Relaxed structures from a DFT study of interstitial Ta in MoSi2 (P6222)

They can include metastable forms and reference structures, such as a clean host or a free molecule. Learned potentials proposed many of the starting structures, and made any amorphous part.

A periodic cell (Mo54Si108Ta, charge +3), relaxed in r2SCAN:
163
Lattice="0 0 13.1544 13.7519 0 0 6.876 11.9095 0" pbc="T T T"
Mo 2.293 0.002 -0.001
Si 4.585 1.299 -0.001
Si 6.879 2.667 0
Mo 4.586 3.973 0.011
Si 6.887 5.274 0.001
Si 9.167 6.647 -0.001
Si 4.612 6.655 0.014
Mo 11.462 7.942 0
Mo 16.042 7.947 0.009
Mo 6.883 7.953 0.01
Si 9.17 9.245 0.001
Si 18.337 9.25 0.005
Si 6.876 10.61 -0.001
Si 12.449 3.287 2.033
Si 14.992 4.722 1.992
Mo 14.859 1.966 2.137
Si 3.463 0.638 2.183
Si 8.033 0.641 2.182
Si 12.599 0.608 2.169
Mo 5.745 1.98 2.19
Mo 10.281 1.98 2.162
Si 3.421 3.298 2.19
Si 8.004 3.314 2.182
Si 5.775 4.613 2.18
Si 10.292 4.629 2.18
Mo 12.577 5.936 2.193
Mo 3.451 5.96 2.18
Mo 8.026 5.958 2.191
Si 5.728 7.311 2.193
Si 10.287 7.3 2.182
Si 14.849 7.327 2.178
Si 8.047 8.602 2.191
Si 12.611 8.595 2.178
Si 17.214 8.59 2.195
Mo 5.727 9.921 2.196
Mo 10.317 9.924 2.19
Mo 14.894 9.921 2.191
Si 7.996 11.258 2.192
Si 12.587 11.251 2.181
Si 17.16 11.253 2.185
Si 14.073 3.587 3.758
Mo 12.487 1.929 4.348
Si 3.681 4.695 4.313
Mo 14.883 5.956 4.304
Si 5.742 0.625 4.364
Si 10.268 0.632 4.372
Si 1.123 0.69 4.377
Mo 3.507 1.947 4.377
Mo 8.026 1.974 4.383
Si 5.81 3.294 4.389
Si 10.261 3.286 4.376
Si 8.005 4.624 4.383
Mo 5.777 5.979 4.378
Mo 10.261 5.977 4.385
Si 8.039 7.324 4.382
Si 12.62 7.322 4.362
Si 17.215 7.281 4.396
Si 5.707 8.604 4.391
Si 10.284 8.601 4.384
Si 14.867 8.607 4.378
Mo 8.024 9.941 4.39
Mo 12.606 9.921 4.386
Mo 17.183 9.919 4.386
Si 10.336 11.247 4.378
Si 14.919 11.249 4.381
Si 19.499 11.253 4.382
Si 12.305 4.733 4.495
Si 15.665 3.575 5.131
Si 13.743 1.318 6.548
Mo 13.621 3.961 6.525
Mo 11.456 0.002 6.582
Si 4.689 1.246 6.564
Si 9.168 1.291 6.583
Si 6.914 2.66 6.595
Si 11.41 2.655 6.582
Mo 4.699 3.974 6.61
Mo 9.155 3.97 6.59
Si 6.916 5.28 6.595
Si 13.725 6.636 6.562
Si 4.643 6.656 6.61
Si 9.154 6.656 6.589
Mo 6.881 7.944 6.585
Mo 11.457 7.93 6.573
Mo 16.057 7.975 6.581
Si 9.169 9.238 6.584
Si 13.746 9.237 6.582
Si 18.348 9.255 6.587
Si 6.875 10.626 6.579
Si 11.464 10.594 6.58
Si 16.055 10.625 6.58
Mo 9.177 11.894 6.592
Mo 13.765 11.901 6.583
Si 11.388 5.292 6.659
Ta 16.089 5.341 6.737
Si 2.592 2.431 6.878
Si 3.485 0.634 8.801
Si 8.051 0.645 8.778
Si 12.63 0.65 8.763
Mo 1.145 1.969 8.787
Mo 5.743 1.988 8.78
Mo 10.306 1.984 8.777
Si 8.012 3.317 8.786
Si 12.567 3.313 8.756
Si 5.806 4.63 8.811
Si 10.314 4.617 8.798
Si 14.81 4.596 8.835
Mo 8.034 5.965 8.784
Mo 12.591 5.966 8.79
Si 5.74 7.315 8.803
Si 10.292 7.301 8.782
Si 14.885 7.259 8.776
Si 8.053 8.598 8.78
Si 12.633 8.588 8.772
Si 17.239 8.623 8.801
Mo 5.74 9.937 8.773
Mo 10.321 9.925 8.771
Mo 14.909 9.916 8.76
Si 7.999 11.252 8.778
Si 12.597 11.254 8.774
Si 17.176 11.261 8.774
Si 3.474 3.395 8.85
Mo 3.501 6.001 8.907
Si 1.129 0.645 10.966
Si 5.712 0.646 10.966
Si 10.286 0.649 10.958
Mo 3.445 1.987 10.968
Mo 8.017 1.981 10.962
Mo 12.601 1.986 10.954
Si 5.759 3.319 10.981
Si 10.315 3.322 10.952
Si 14.926 3.315 10.973
Si 3.435 4.615 10.996
Si 8.002 4.625 10.972
Si 12.563 4.616 10.96
Mo 5.751 5.966 10.986
Mo 10.308 5.959 10.964
Mo 14.905 5.968 10.969
Si 8.048 7.301 10.974
Si 12.622 7.301 10.963
Si 17.237 7.338 11.012
Si 5.726 8.611 10.977
Si 10.295 8.595 10.966
Si 14.884 8.593 10.961
Mo 8.027 9.929 10.964
Mo 12.61 9.924 10.958
Mo 17.19 9.934 10.971
Si 10.335 11.252 10.974
Si 14.914 11.257 10.96
Si 19.504 11.267 10.96
Si 9.147 1.287 13.144
Si 13.737 1.286 13.137
Si 11.41 2.64 13.083
Si 2.297 2.674 13.142
Mo 9.161 3.974 13.145
Mo 13.74 3.984 13.123
Si 11.444 5.274 13.145
Si 16.093 5.307 13.089
Si 13.743 6.642 13.138
Si 13.749 9.246 13.145
Mo 18.328 11.908 13.145
Si 11.458 10.609 13.15
Si 16.037 10.612 13.153
Mo 13.746 11.907 13.15

A periodic cell (Mo54Si108Ta, charge +1), relaxed in r2SCAN:
163
Lattice="0 0 13.1544 13.7519 0 0 6.876 11.9095 0" pbc="T T T"
Mo 6.852 0.004 0.02
Si 4.584 1.3 0.007
Si 13.784 1.303 0.013
Si 2.301 2.668 0.006
Si 6.841 2.69 0.016
Si 11.453 2.671 0.009
Mo 4.574 3.96 0.006
Mo 9.164 3.978 0.011
Mo 13.754 3.953 0.008
Si 6.87 5.266 0.011
Si 11.463 5.266 0.009
Si 16.036 5.268 0.013
Si 4.577 6.615 0.011
Si 9.168 6.629 0.006
Si 13.753 6.621 0.012
Mo 6.882 7.929 0.008
Mo 11.46 7.923 0.008
Si 9.206 9.21 0.003
Si 13.743 9.215 0.015
Si 18.329 9.191 0.033
Si 11.464 10.601 0.01
Si 15.992 10.622 0.041
Mo 9.188 11.907 0.022
Si 9.074 1.339 0.117
Mo 16.01 7.858 0.06
Si 6.984 10.491 0.145
Si 3.469 0.65 2.189
Si 8.011 0.645 2.215
Si 12.629 0.646 2.177
Mo 1.155 1.978 2.188
Mo 5.727 1.985 2.201
Mo 10.313 1.979 2.198
Si 3.418 3.32 2.197
Si 7.992 3.328 2.201
Si 12.588 3.317 2.191
Si 5.74 4.619 2.202
Si 10.335 4.616 2.196
Si 14.925 4.611 2.194
Mo 3.45 5.932 2.215
Mo 8.022 5.949 2.195
Mo 12.605 5.938 2.197
Si 5.71 7.273 2.204
Si 10.298 7.276 2.197
Si 14.866 7.265 2.203
Si 8.055 8.571 2.204
Si 12.624 8.573 2.195
Si 17.205 8.559 2.195
Mo 5.731 9.911 2.204
Mo 10.321 9.912 2.199
Mo 14.893 9.919 2.198
Si 8.033 11.268 2.225
Si 12.576 11.251 2.193
Si 17.173 11.253 2.185
Si 14.885 11.275 4.333
Si 5.698 0.648 4.38
Si 10.297 0.648 4.374
Si 1.149 0.654 4.364
Mo 3.447 1.99 4.37
Mo 8.02 1.988 4.37
Mo 12.62 1.994 4.356
Si 5.75 3.323 4.383
Si 10.339 3.321 4.378
Si 14.921 3.32 4.373
Si 3.424 4.614 4.386
Si 7.996 4.622 4.386
Si 12.59 4.612 4.38
Mo 5.734 5.949 4.39
Mo 10.312 5.946 4.383
Mo 14.895 5.946 4.384
Si 8.042 7.276 4.39
Si 12.622 7.274 4.383
Si 17.217 7.273 4.387
Si 5.72 8.577 4.399
Si 10.297 8.577 4.382
Si 14.866 8.567 4.37
Mo 8.029 9.919 4.377
Mo 12.602 9.911 4.372
Mo 17.197 9.91 4.357
Si 10.349 11.255 4.371
Si 19.515 11.262 4.366
Si 15.892 10.457 6.37
Mo 2.33 0.018 6.537
Mo 6.864 0.004 6.543
Mo 11.486 0.054 6.522
Si 9.147 1.336 6.536
Si 13.811 1.342 6.498
Si 6.929 10.653 6.532
Si 4.592 1.309 6.561
Si 2.322 2.687 6.557
Si 6.872 2.674 6.569
Si 11.469 2.672 6.561
Mo 4.593 3.969 6.577
Mo 9.167 3.961 6.562
Mo 13.757 3.973 6.573
Si 6.883 5.276 6.577
Si 11.465 5.268 6.562
Si 16.051 5.268 6.572
Si 4.591 6.64 6.586
Si 9.171 6.637 6.572
Si 13.756 6.629 6.575
Mo 6.902 7.913 6.578
Mo 11.463 7.927 6.569
Mo 16.035 7.93 6.57
Si 9.183 9.233 6.562
Si 13.705 9.208 6.578
Si 18.327 9.227 6.569
Si 11.462 10.612 6.557
Si 16.703 11.428 8.236
Si 12.771 0.805 8.615
Mo 1.192 2.007 8.738
Si 10.328 4.632 8.746
Ta 5.872 9.884 8.695
Si 8.09 11.263 8.723
Si 3.48 0.655 8.75
Si 7.89 0.706 8.827
Mo 5.721 1.995 8.769
Mo 10.293 2.026 8.765
Si 3.431 3.346 8.765
Si 8.003 3.333 8.765
Si 12.585 3.354 8.759
Si 5.755 4.631 8.767
Si 14.929 4.626 8.76
Mo 8.039 5.943 8.774
Mo 12.605 5.949 8.765
Mo 17.183 5.95 8.768
Si 5.703 7.277 8.799
Si 10.316 7.272 8.763
Si 14.88 7.284 8.774
Si 8.121 8.541 8.763
Si 12.617 8.573 8.776
Si 17.214 8.665 8.81
Mo 10.342 9.92 8.753
Mo 14.833 9.924 8.758
Si 12.57 11.248 8.757
Mo 18.192 11.452 9.944
Si 1.285 0.708 10.919
Si 10.332 3.407 10.949
Si 5.705 0.646 10.971
Mo 3.456 1.988 10.955
Mo 7.962 2.026 10.992
Mo 12.619 2 10.958
Si 5.73 3.344 10.964
Si 14.922 3.325 10.961
Si 3.412 4.621 10.97
Si 7.983 4.634 10.971
Si 12.599 4.618 10.969
Mo 5.728 5.934 10.975
Mo 14.884 5.933 10.956
Mo 10.32 5.952 10.967
Si 17.182 7.25 10.969
Si 8.049 7.28 10.968
Si 12.621 7.267 10.971
Si 14.831 8.544 10.987
Si 5.673 8.593 10.965
Si 10.329 8.57 10.957
Mo 8.128 9.903 10.959
Mo 12.601 9.913 10.971
Si 10.366 11.244 10.964
Si 14.905 11.244 10.987
Si 10.128 0.982 11.213
Mo 17.016 9.748 11.163
Si 19.982 11.356 11.302
Mo 11.457 0.015 13.139

A periodic cell (Mo54Si108Ta, charge -1), relaxed in r2SCAN:
163
Lattice="0 0 13.1544 13.7519 0 0 6.876 11.9095 0" pbc="T T T"
Mo 2.331 0.005 0.049
Si 4.597 1.302 0.017
Si 13.817 1.306 0.026
Si 2.313 2.683 0.028
Si 6.854 2.694 0.019
Si 11.467 2.708 0.036
Mo 4.586 3.966 0.021
Mo 9.175 3.988 0.025
Si 6.882 5.272 0.02
Si 11.473 5.289 0.023
Si 16.045 5.281 0.03
Si 4.585 6.629 0.021
Si 9.178 6.635 0.018
Si 13.766 6.628 0.031
Mo 6.889 7.931 0.024
Mo 11.474 7.933 0.021
Si 9.219 9.214 0.023
Si 13.756 9.228 0.017
Si 18.33 9.228 0.007
Si 11.477 10.607 0.019
Si 16.022 10.607 0.003
Mo 13.747 11.908 0.021
Si 9.079 1.333 0.132
Mo 13.773 4.015 0.058
Mo 16.031 7.879 0.066
Si 6.991 10.508 0.152
Si 8.019 0.649 2.226
Si 3.48 0.658 2.206
Si 12.636 0.655 2.19
Mo 1.155 1.986 2.211
Mo 5.737 1.991 2.207
Mo 10.325 1.987 2.206
Si 3.426 3.331 2.212
Si 8 3.335 2.21
Si 12.598 3.332 2.21
Si 5.748 4.629 2.207
Si 10.344 4.628 2.208
Si 14.937 4.628 2.216
Mo 3.454 5.946 2.223
Mo 8.026 5.959 2.203
Mo 12.605 5.961 2.22
Si 5.714 7.29 2.213
Si 10.307 7.289 2.208
Si 14.875 7.282 2.212
Si 8.058 8.584 2.218
Si 12.635 8.584 2.206
Si 17.22 8.576 2.197
Mo 5.732 9.926 2.216
Mo 10.328 9.92 2.211
Mo 14.902 9.929 2.199
Si 8.035 11.276 2.24
Si 12.588 11.259 2.2
Si 17.177 11.261 2.188
Si 14.888 11.281 4.343
Si 1.146 0.655 4.378
Si 5.699 0.658 4.39
Si 10.292 0.657 4.398
Mo 3.449 1.997 4.386
Mo 8.023 1.992 4.381
Mo 12.612 1.996 4.382
Si 5.751 3.332 4.39
Si 10.336 3.335 4.39
Si 14.925 3.33 4.391
Si 3.427 4.626 4.398
Si 7.992 4.635 4.386
Si 12.588 4.625 4.392
Mo 5.729 5.956 4.388
Mo 10.321 5.967 4.38
Mo 14.9 5.955 4.396
Si 8.043 7.289 4.394
Si 12.623 7.288 4.393
Si 17.219 7.288 4.393
Si 5.714 8.588 4.41
Si 10.294 8.587 4.392
Si 14.87 8.58 4.376
Mo 8.027 9.93 4.393
Mo 12.606 9.921 4.384
Mo 17.199 9.922 4.371
Si 10.349 11.263 4.387
Si 19.509 11.267 4.397
Si 15.901 10.487 6.395
Mo 6.855 0.008 6.549
Si 13.816 1.337 6.506
Mo 9.152 4.023 6.536
Mo 2.324 0.015 6.55
Mo 11.467 0.043 6.567
Si 4.589 1.312 6.576
Si 9.123 1.322 6.57
Si 2.32 2.69 6.575
Si 6.87 2.69 6.574
Si 11.459 2.696 6.57
Mo 4.59 3.975 6.584
Mo 13.757 3.982 6.581
Si 6.884 5.291 6.577
Si 11.461 5.286 6.571
Si 16.046 5.271 6.583
Si 4.59 6.642 6.59
Si 9.162 6.636 6.571
Si 13.752 6.63 6.585
Mo 6.893 7.91 6.568
Mo 11.458 7.932 6.578
Mo 16.034 7.925 6.57
Si 9.175 9.238 6.577
Si 13.705 9.206 6.578
Si 18.336 9.247 6.598
Si 6.91 10.641 6.584
Si 11.458 10.616 6.572
Si 16.742 11.276 8.335
Si 12.777 0.91 8.608
Mo 10.224 2.037 8.674
Si 10.31 4.63 8.735
Si 3.478 0.654 8.768
Si 7.94 0.704 8.804
Mo 1.206 2.016 8.752
Mo 5.726 1.997 8.777
Si 3.439 3.344 8.781
Si 8.007 3.338 8.757
Si 12.564 3.364 8.79
Si 5.759 4.635 8.773
Si 14.93 4.622 8.778
Mo 3.436 5.946 8.772
Mo 12.607 5.949 8.78
Mo 8.036 5.953 8.789
Si 5.725 7.273 8.805
Si 10.305 7.278 8.771
Si 14.871 7.279 8.779
Si 8.09 8.553 8.772
Si 12.606 8.569 8.783
Si 17.213 8.597 8.791
Ta 5.849 9.875 8.775
Mo 10.338 9.921 8.764
Mo 14.81 9.896 8.754
Si 8.077 11.257 8.761
Si 12.581 11.25 8.767
Mo 18.229 11.664 9.948
Si 10.363 3.439 10.933
Si 5.715 0.646 10.975
Si 1.262 0.709 10.96
Mo 3.459 1.991 10.973
Mo 7.961 2.034 11.002
Si 5.737 3.345 10.972
Si 14.931 3.333 10.997
Si 3.421 4.626 10.984
Si 7.992 4.631 10.976
Si 12.626 4.619 10.998
Mo 5.732 5.936 10.992
Mo 14.895 5.943 10.968
Mo 10.326 5.961 10.974
Si 8.067 7.285 10.981
Si 12.632 7.273 10.982
Si 17.184 7.255 10.979
Si 5.69 8.568 10.989
Si 10.342 8.579 10.969
Si 14.855 8.555 10.992
Mo 8.151 9.895 10.993
Mo 12.607 9.916 10.977
Si 10.361 11.243 10.981
Si 14.935 11.261 10.96
Mo 12.709 2.026 11.088
Mo 17.049 9.759 11.066
Si 10.174 1.11 11.26
Si 19.966 11.282 11.286
Mo 11.47 0.01 13.143

A periodic cell (Mo54Si108Ta, atomic moments summing to 0.8 μB), relaxed in r2SCAN:
163
Lattice="0 0 13.1544 13.7519 0 0 6.876 11.9095 0" pbc="T T T"
Mo 2.321 0.005 0.039
Mo 6.862 0.002 0.024
Si 4.59 1.303 0.015
Si 13.799 1.306 0.014
Si 2.307 2.676 0.02
Si 6.847 2.693 0.02
Si 11.459 2.692 0.019
Mo 4.58 3.965 0.017
Mo 9.17 3.983 0.02
Mo 13.764 3.986 0.034
Si 6.876 5.27 0.017
Si 11.468 5.279 0.018
Si 16.041 5.277 0.023
Si 4.581 6.626 0.017
Si 9.174 6.633 0.014
Si 13.76 6.626 0.023
Mo 6.886 7.932 0.018
Mo 11.468 7.93 0.018
Si 9.214 9.213 0.015
Si 13.75 9.224 0.018
Si 18.327 9.218 0.015
Si 11.47 10.607 0.018
Si 16.009 10.613 0.02
Si 9.078 1.338 0.123
Mo 16.022 7.874 0.06
Si 6.99 10.502 0.15
Si 8.018 0.648 2.221
Si 3.474 0.655 2.2
Si 12.632 0.652 2.183
Mo 1.151 1.984 2.203
Mo 5.732 1.989 2.206
Mo 10.321 1.983 2.201
Si 3.421 3.327 2.207
Si 7.996 3.332 2.207
Si 12.593 3.324 2.201
Si 5.744 4.626 2.206
Si 10.34 4.622 2.203
Si 14.93 4.621 2.206
Mo 3.451 5.942 2.219
Mo 8.024 5.956 2.2
Mo 12.605 5.951 2.21
Si 5.712 7.284 2.209
Si 10.303 7.284 2.204
Si 14.872 7.276 2.208
Si 8.056 8.58 2.213
Si 12.63 8.58 2.203
Si 17.214 8.571 2.196
Mo 5.73 9.921 2.209
Mo 10.324 9.918 2.207
Mo 14.9 9.925 2.201
Si 8.031 11.274 2.234
Si 12.583 11.256 2.2
Si 17.177 11.259 2.187
Si 14.89 11.281 4.34
Si 1.147 0.654 4.372
Si 5.7 0.654 4.387
Si 10.298 0.655 4.392
Mo 3.448 1.994 4.38
Mo 8.026 1.991 4.378
Mo 12.614 1.994 4.375
Si 5.753 3.329 4.387
Si 10.338 3.327 4.386
Si 14.924 3.325 4.384
Si 3.426 4.622 4.393
Si 7.996 4.63 4.388
Si 12.59 4.619 4.387
Mo 5.731 5.954 4.389
Mo 10.318 5.957 4.382
Mo 14.899 5.951 4.393
Si 8.043 7.283 4.393
Si 12.623 7.282 4.39
Si 17.22 7.283 4.391
Si 5.719 8.585 4.407
Si 10.296 8.583 4.388
Si 14.869 8.575 4.375
Mo 8.027 9.926 4.388
Mo 12.605 9.917 4.38
Mo 17.202 9.92 4.368
Si 10.351 11.261 4.38
Si 19.508 11.265 4.387
Si 15.895 10.468 6.385
Mo 2.329 0.017 6.544
Mo 6.86 0.009 6.547
Si 13.817 1.341 6.503
Mo 11.477 0.05 6.561
Si 4.591 1.312 6.57
Si 9.136 1.332 6.562
Si 2.323 2.689 6.568
Si 6.872 2.683 6.572
Si 11.466 2.686 6.571
Mo 4.593 3.973 6.581
Mo 9.161 3.994 6.55
Mo 13.758 3.977 6.578
Si 6.885 5.287 6.578
Si 11.463 5.278 6.568
Si 16.049 5.27 6.58
Si 4.591 6.641 6.588
Si 9.166 6.635 6.573
Si 13.755 6.63 6.582
Mo 6.899 7.91 6.574
Mo 11.461 7.93 6.573
Mo 16.036 7.927 6.57
Si 9.18 9.235 6.571
Si 13.705 9.206 6.579
Si 18.335 9.237 6.589
Si 6.92 10.646 6.562
Si 11.462 10.615 6.565
Si 16.701 11.361 8.292
Si 12.791 0.857 8.612
Mo 1.205 2.013 8.748
Mo 10.254 2.041 8.724
Si 10.32 4.632 8.745
Ta 5.87 9.874 8.741
Si 8.091 11.256 8.743
Si 3.48 0.656 8.762
Si 7.908 0.715 8.819
Mo 5.723 1.997 8.775
Si 3.437 3.347 8.776
Si 8.006 3.338 8.763
Si 12.572 3.361 8.777
Si 5.758 4.634 8.772
Si 14.931 4.624 8.772
Mo 3.434 5.948 8.77
Mo 8.039 5.948 8.786
Mo 12.607 5.949 8.774
Si 5.717 7.271 8.803
Si 10.312 7.274 8.768
Si 14.875 7.282 8.777
Si 8.108 8.545 8.77
Si 12.611 8.57 8.781
Si 17.216 8.629 8.798
Mo 10.343 9.92 8.758
Mo 14.817 9.907 8.758
Si 12.576 11.248 8.763
Mo 18.222 11.562 9.931
Si 1.273 0.708 10.939
Si 10.344 3.418 10.944
Si 5.708 0.648 10.976
Mo 3.457 1.991 10.967
Mo 7.959 2.031 11
Mo 12.664 2.02 11.021
Si 5.732 3.346 10.97
Si 14.927 3.33 10.982
Si 3.417 4.626 10.979
Si 7.987 4.633 10.977
Si 12.611 4.619 10.985
Mo 5.729 5.935 10.987
Mo 14.89 5.939 10.963
Mo 10.323 5.957 10.973
Si 8.061 7.284 10.979
Si 12.627 7.271 10.979
Si 17.182 7.254 10.972
Si 14.841 8.55 10.992
Si 5.682 8.575 10.978
Si 10.337 8.574 10.965
Mo 8.143 9.899 10.98
Mo 12.602 9.915 10.977
Si 10.362 11.244 10.976
Si 14.91 11.25 10.975
Mo 17.029 9.761 11.101
Si 10.144 1.028 11.23
Si 19.976 11.312 11.293
Mo 11.465 0.014 13.136

A periodic cell (Mo54Si108Ta, charge +2, atomic moments summing to 0.8 μB), relaxed in r2SCAN:
163
Lattice="0 0 13.1544 13.7519 0 0 6.876 11.9095 0" pbc="T T T"
Mo 11.468 0.022 0.006
Si 4.613 1.28 0
Si 13.804 1.282 0.039
Mo 4.611 3.959 0.005
Mo 9.117 3.995 0.005
Si 6.839 5.247 0.008
Si 16.09 5.223 0.03
Si 4.573 6.635 0.002
Mo 11.426 7.933 0.011
Mo 16.032 7.917 0
Si 18.311 9.244 0.002
Si 6.877 10.616 0.005
Mo 9.186 11.891 0.001
Si 2.382 2.593 0.061
Si 11.491 2.633 0.074
Mo 13.972 3.817 0.116
Si 13.802 6.649 0.053
Si 10.53 5.8 0.86
Si 8.046 0.631 2.193
Si 12.653 0.632 2.209
Si 3.474 0.65 2.207
Mo 10.311 1.947 2.216
Mo 5.747 1.972 2.192
Si 3.459 3.306 2.217
Si 7.965 3.287 2.18
Si 12.613 3.304 2.2
Si 5.764 4.616 2.207
Si 14.977 4.59 2.239
Mo 3.463 5.949 2.208
Mo 8.066 5.963 2.202
Mo 12.576 5.952 2.222
Si 5.711 7.285 2.199
Si 14.887 7.274 2.218
Si 8.023 8.601 2.183
Si 12.643 8.607 2.192
Si 17.21 8.578 2.189
Mo 5.727 9.918 2.184
Mo 10.321 9.929 2.197
Mo 14.899 9.909 2.18
Si 17.171 11.235 2.187
Si 8.013 11.254 2.203
Si 12.596 11.256 2.191
Mo 1.205 1.926 2.267
Si 10.273 7.45 2.405
Si 10.23 4.39 2.509
Si 1.133 0.624 4.399
Si 5.721 0.643 4.391
Si 10.29 0.605 4.389
Mo 3.473 1.981 4.406
Mo 8.02 1.97 4.394
Mo 12.603 1.965 4.388
Si 5.754 3.306 4.393
Si 14.944 3.302 4.395
Si 3.434 4.614 4.39
Si 8.002 4.606 4.397
Si 12.584 4.596 4.39
Mo 10.306 5.949 4.441
Mo 14.902 5.95 4.385
Mo 5.747 5.952 4.38
Si 8.037 7.299 4.386
Si 12.628 7.295 4.389
Si 17.218 7.289 4.386
Si 5.706 8.59 4.38
Si 14.882 8.59 4.388
Mo 8.024 9.92 4.38
Mo 12.616 9.926 4.383
Mo 17.189 9.916 4.38
Si 14.917 11.247 4.386
Si 19.5 11.245 4.386
Si 10.346 11.275 4.388
Si 10.321 3.2 4.511
Si 10.301 8.661 4.471
Mo 13.767 3.946 6.547
Mo 2.295 -0.001 6.572
Si 4.596 1.295 6.58
Si 9.163 1.284 6.595
Si 13.763 1.283 6.566
Si 11.451 2.616 6.56
Si 2.311 2.666 6.576
Si 6.874 2.662 6.581
Mo 4.588 3.97 6.575
Mo 9.163 3.95 6.594
Si 11.462 5.247 6.565
Si 6.858 5.259 6.564
Si 16.063 5.274 6.553
Si 4.585 6.641 6.568
Si 9.149 6.656 6.566
Si 13.764 6.655 6.555
Mo 16.049 7.943 6.571
Mo 6.862 7.96 6.557
Mo 11.46 7.962 6.569
Si 13.758 9.246 6.58
Si 18.333 9.239 6.576
Si 9.154 9.265 6.58
Si 6.871 10.604 6.571
Si 11.469 10.616 6.578
Si 16.047 10.599 6.582
Mo 13.762 11.902 6.585
Mo 18.336 11.9 6.583
Si 12.577 3.18 8.6
Si 10.332 4.629 8.74
Si 14.967 4.611 8.705
Mo 7.958 5.975 8.703
Mo 12.642 5.977 8.672
Si 5.694 7.299 8.746
Si 10.256 7.342 8.699
Si 8.016 8.639 8.719
Si 3.47 0.646 8.759
Si 8.041 0.647 8.78
Si 12.639 0.625 8.789
Mo 1.169 1.977 8.754
Mo 5.737 1.979 8.769
Mo 10.331 1.987 8.788
Si 3.437 3.31 8.766
Si 7.986 3.325 8.762
Si 5.742 4.623 8.755
Mo 17.188 5.955 8.763
Si 14.89 7.297 8.755
Si 12.628 8.586 8.76
Si 17.203 8.596 8.771
Mo 10.304 9.946 8.753
Mo 14.9 9.922 8.783
Mo 19.471 9.934 8.771
Si 8.006 11.269 8.762
Si 12.59 11.255 8.771
Si 17.166 11.261 8.777
Si 13.095 4.388 10.455
Mo 10.16 6.052 10.797
Si 7.911 7.357 10.805
Si 10.325 3.393 10.947
Si 7.97 4.65 10.912
Si 12.574 7.234 10.937
Si 10.26 8.613 10.915
Si 1.133 0.633 10.958
Si 5.726 0.633 10.954
Si 10.3 0.669 10.971
Mo 3.474 1.963 10.954
Mo 8.034 1.993 10.952
Mo 12.648 2.007 10.96
Si 15.069 3.225 11.047
Si 5.753 3.317 10.951
Si 3.442 4.622 10.961
Mo 14.907 5.937 10.955
Mo 5.712 5.961 10.952
Si 17.201 7.287 10.959
Si 5.668 8.609 10.955
Si 14.853 8.57 10.959
Mo 8.004 9.938 10.954
Mo 12.593 9.903 10.954
Mo 17.186 9.93 10.972
Si 10.342 11.253 10.954
Si 14.927 11.26 10.963
Si 19.503 11.273 10.973
Ta 11.94 5.011 12.344
Si 8.895 6.739 12.861
Si 6.88 2.66 13.134
Si 13.744 9.223 13.138
Si 9.164 9.264 13.145
Si 11.466 10.601 13.147
Mo 13.761 11.903 13.148
Si 9.172 1.313 13.151
Mo 6.834 7.953 13.153
Si 16.04 10.614 13.151

A periodic cell (Mo24Si48Ta, charge +3), relaxed in HSE06:
73
Lattice="0 -7.9397 -6.5772 0 -7.9397 6.5772 -9.1679 0 -6.5772" pbc="T T T"
Si -8.152 -8.582 -11.088
Si -6.537 -8.306 -9.373
Mo -8.123 -9.942 -8.768
Mo -5.732 -5.919 -8.82
Si -7.98 -4.554 -8.768
Si -8.292 -7.135 -8.631
Si -4.951 -8.297 -8.01
Si -9.118 -14.528 -6.552
Si -6.871 -13.156 -6.562
Si -6.856 -10.539 -6.586
Mo -6.968 -7.901 -6.587
Si -6.88 -5.236 -6.566
Mo -9.141 -3.947 -6.55
Si -6.861 -2.649 -6.563
Si -9.159 -1.294 -6.612
Mo -9.155 -11.879 -6.535
Mo -4.569 -11.874 -6.523
Mo -2.183 -7.906 -6.524
Ta -4.519 -6.531 -6.408
Si -4.304 -9.429 -6.247
Si -5.629 -15.087 -4.547
Mo -8.034 -13.865 -4.354
Si -5.771 -12.491 -4.362
Si -7.998 -11.21 -4.381
Mo -1.156 -9.884 -4.38
Si -8.026 -8.558 -4.364
Si -8.007 -3.317 -4.373
Mo -5.751 -1.967 -4.425
Si -3.396 -11.237 -4.324
Mo -5.729 -9.897 -4.338
Si -3.402 -8.475 -4.283
Si -5.799 -7.262 -4.288
Si -1.107 -7.234 -4.327
Mo -8.02 -5.918 -4.337
Si -5.734 -4.614 -4.349
Si -1.132 -4.572 -4.34
Si -3.39 -3.257 -4.337
Mo -3.385 -5.879 -4.238
Si -3.197 -15.106 -2.245
Mo -1.1 -13.84 -2.18
Si -5.749 -11.206 -2.168
Si -1.183 -11.224 -2.164
Mo -8.002 -9.888 -2.167
Mo -3.433 -9.886 -2.157
Si -1.174 -8.588 -2.153
Si -5.692 -8.548 -2.152
Si -8.026 -7.247 -2.166
Mo -5.704 -5.89 -2.154
Si -7.972 -4.571 -2.164
Si -1.129 -3.281 -2.177
Si -5.733 -3.223 -2.173
Mo -3.356 -1.969 -2.163
Si -3.417 -12.544 -2.148
Si -3.451 -7.254 -2.134
Mo -1.162 -5.898 -2.137
Si -3.405 -4.547 -2.129
Si -2.228 -13.157 0.047
Mo -4.567 -11.846 0.03
Si -2.272 -10.567 0.036
Si -4.578 -9.179 0.016
Si -0.031 -9.214 0.036
Mo -6.863 -7.884 0.004
Mo -2.297 -7.904 0.046
Si -4.524 -6.58 -0.032
Si -2.287 -5.229 0.043
Si -2.189 -2.687 0.014
Si -0.039 -6.59 0.107
Mo -1.126 -9.883 2.223
Si -3.45 -8.571 2.227
Si -1.119 -7.265 2.228
Mo -3.424 -5.913 2.202
Si -1.144 -4.572 2.225
Si -1.06 -8.566 4.404
